Relaxed structures: ZrTi3NbN5

One point defect at a time was put into ZrTi3NbN5: Nb-on-Ti antisite (site 1 of 3); Ti vacancy (site 3 of 3); Nb-on-Zr antisite. The perfect cell has 40 atoms. Its lattice was held, and the atoms relaxed.

A neutral Nb-on-Ti antisite (site 1 of 3) in ZrTi3NbN5 (R3m), 40-atom cell, relaxed in r2SCAN (doubtful: the cells may differ in a second way, such as a distortion that only some of them made, so their differences needn't come from the stated change):
{"group": "R3m", "cell": {"a": 6.13, "c": 37.77}, "sites": [["N", "3a", 0, 0, 0.0992], ["N", "3a", 0, 0, 0.2965], ["N", "3a", 0, 0, 0.4958], ["N", "3a", 0, 0, 0.701], ["N", "3a", 0, 0, 0.9033], ["N", "9b", 0.0034, 0.5017, 0.7037], ["N", "9b", 0.0046, 0.5023, 0.9024], ["N", "9b", 0.167, 0.334, 0.829], ["N", "9b", 0.1671, 0.3342, 0.4324], ["N", "9b", 0.1684, 0.3368, 0.6341], ["Nb", "3a", 0, 0, 0.0013], ["Nb", "3a", 0, 0, 0.6012], ["Nb", "9b", 0.0244, 0.5122, 0.0011], ["Ti", "3a", 0, 0, 0.4007], ["Ti", "3a", 0, 0, 0.7978], ["Ti", "9b", 0.0002, 0.5001, 0.401], ["Ti", "9b", 0.0003, 0.5001, 0.601], ["Ti", "9b", 0.1673, 0.3345, 0.131], ["Zr", "3a", 0, 0, 0.1993], ["Zr", "9b", 0.1668, 0.3336, 0.5324]]}

A neutral Nb-on-Ti antisite (site 1 of 3) in ZrTi3NbN5 (R3m), 40-atom cell, relaxed in PBEsol (doubtful: the cells may differ in a second way, such as a distortion that only some of them made, so their differences needn't come from the stated change):
{"group": "R3m", "cell": {"a": 6.09, "c": 37.483}, "sites": [["N", "3a", 0, 0, 0.0967], ["N", "3a", 0, 0, 0.2989], ["N", "3a", 0, 0, 0.5044], ["N", "3a", 0, 0, 0.7024], ["N", "3a", 0, 0, 0.9009], ["N", "9b", 0.0002, 0.5001, 0.5044], ["N", "9b", 0.0007, 0.5003, 0.9011], ["N", "9b", 0.0056, 0.5028, 0.6993], ["N", "9b", 0.1675, 0.3349, 0.63], ["N", "9b", 0.169, 0.338, 0.4308], ["Nb", "3a", 0, 0, 0.3985], ["Nb", "3a", 0, 0, 0.9984], ["Nb", "9b", 0.1751, 0.3502, 0.3323], ["Ti", "3a", 0, 0, 0.2024], ["Ti", "3a", 0, 0, 0.5992], ["Ti", "9b", 0.0001, 0.5001, 0.5992], ["Ti", "9b", 0.0009, 0.5004, 0.2024], ["Ti", "9b", 0.001, 0.5005, 0.3989], ["Zr", "3a", 0, 0, 0.8009], ["Zr", "9b", 0.0002, 0.5001, 0.8009]]}

A neutral Ti vacancy (site 3 of 3) in ZrTi3NbN5 (R3m), 40-atom cell, relaxed in r2SCAN (doubtful: the cells may differ in a second way, such as a distortion that only some of them made, so their differences needn't come from the stated change):
{"group": "R3m", "cell": {"a": 6.13, "c": 37.77}, "sites": [["N", "3a", 0, 0, 0.0988], ["N", "3a", 0, 0, 0.2976], ["N", "3a", 0, 0, 0.4954], ["N", "3a", 0, 0, 0.7014], ["N", "3a", 0, 0, 0.9037], ["N", "9b", 0.0084, 0.5042, 0.3004], ["N", "9b", 0.0136, 0.5068, 0.702], ["N", "9b", 0.1677, 0.3355, 0.2364], ["N", "9b", 0.1686, 0.3372, 0.829], ["N", "9b", 0.1744, 0.3488, 0.4334], ["Nb", "3a", 0, 0, 0.9978], ["Nb", "9b", 0.0258, 0.5129, 0.0026], ["Ti", "3a", 0, 0, 0.6028], ["Ti", "3a", 0, 0, 0.799], ["Ti", "9b", 0.0021, 0.501, 0.6016], ["Ti", "9b", 0.1673, 0.3345, 0.7337], ["Ti", "9b", 0.1705, 0.3411, 0.1295], ["Zr", "3a", 0, 0, 0.1995], ["Zr", "9b", 0.1676, 0.3351, 0.5326]]}

A neutral Ti vacancy (site 3 of 3) in ZrTi3NbN5 (R3m), 40-atom cell, relaxed in PBEsol (doubtful: the cells may differ in a second way, such as a distortion that only some of them made, so their differences needn't come from the stated change):
{"group": "R3m", "cell": {"a": 6.09, "c": 37.483}, "sites": [["N", "3a", 0, 0, 0.0964], ["N", "3a", 0, 0, 0.2986], ["N", "3a", 0, 0, 0.5047], ["N", "3a", 0, 0, 0.7015], ["N", "3a", 0, 0, 0.9012], ["N", "9b", 0.0011, 0.5005, 0.0967], ["N", "9b", 0.0032, 0.5016, 0.5045], ["N", "9b", 0.0136, 0.5068, 0.9003], ["N", "9b", 0.1701, 0.3402, 0.033], ["N", "9b", 0.1717, 0.3434, 0.6313], ["Nb", "3a", 0, 0, 0.0014], ["Nb", "9b", 0.1761, 0.3522, 0.3309], ["Ti", "3a", 0, 0, 0.2009], ["Ti", "3a", 0, 0, 0.3976], ["Ti", "9b", 0.0007, 0.5004, 0.5997], ["Ti", "9b", 0.0077, 0.5039, 0.2039], ["Ti", "9b", 0.1672, 0.3344, 0.7316], ["Zr", "3a", 0, 0, 0.8008], ["Zr", "9b", 0.0009, 0.5005, 0.8006]]}

A neutral Nb-on-Zr antisite in ZrTi3NbN5 (R3m), 40-atom cell, relaxed in r2SCAN (doubtful: the cells may differ in a second way, such as a distortion that only some of them made, so their differences needn't come from the stated change):
{"group": "R3m", "cell": {"a": 6.13, "c": 37.77}, "sites": [["N", "3a", 0, 0, 0.2053], ["N", "3a", 0, 0, 0.4027], ["N", "3a", 0, 0, 0.5989], ["N", "3a", 0, 0, 0.8008], ["N", "3a", 0, 0, 0.9959], ["N", "9b", 0.0003, 0.5001, 0.9962], ["N", "9b", 0.0014, 0.5007, 0.5994], ["N", "9b", 0.0019, 0.5009, 0.403], ["N", "9b", 0.1688, 0.3375, 0.5352], ["N", "9b", 0.1689, 0.3378, 0.1316], ["Nb", "3a", 0, 0, 0.5012], ["Nb", "3a", 0, 0, 0.6994], ["Nb", "9b", 0.1779, 0.3558, 0.8341], ["Ti", "3a", 0, 0, 0.1021], ["Ti", "3a", 0, 0, 0.297], ["Ti", "3a", 0, 0, 0.9009], ["Ti", "9b", 0.0046, 0.5023, 0.2986], ["Ti", "9b", 0.1675, 0.335, 0.2341], ["Ti", "9b", 0.1684, 0.3368, 0.4337], ["Zr", "9b", 0.0005, 0.5003, 0.6994]]}
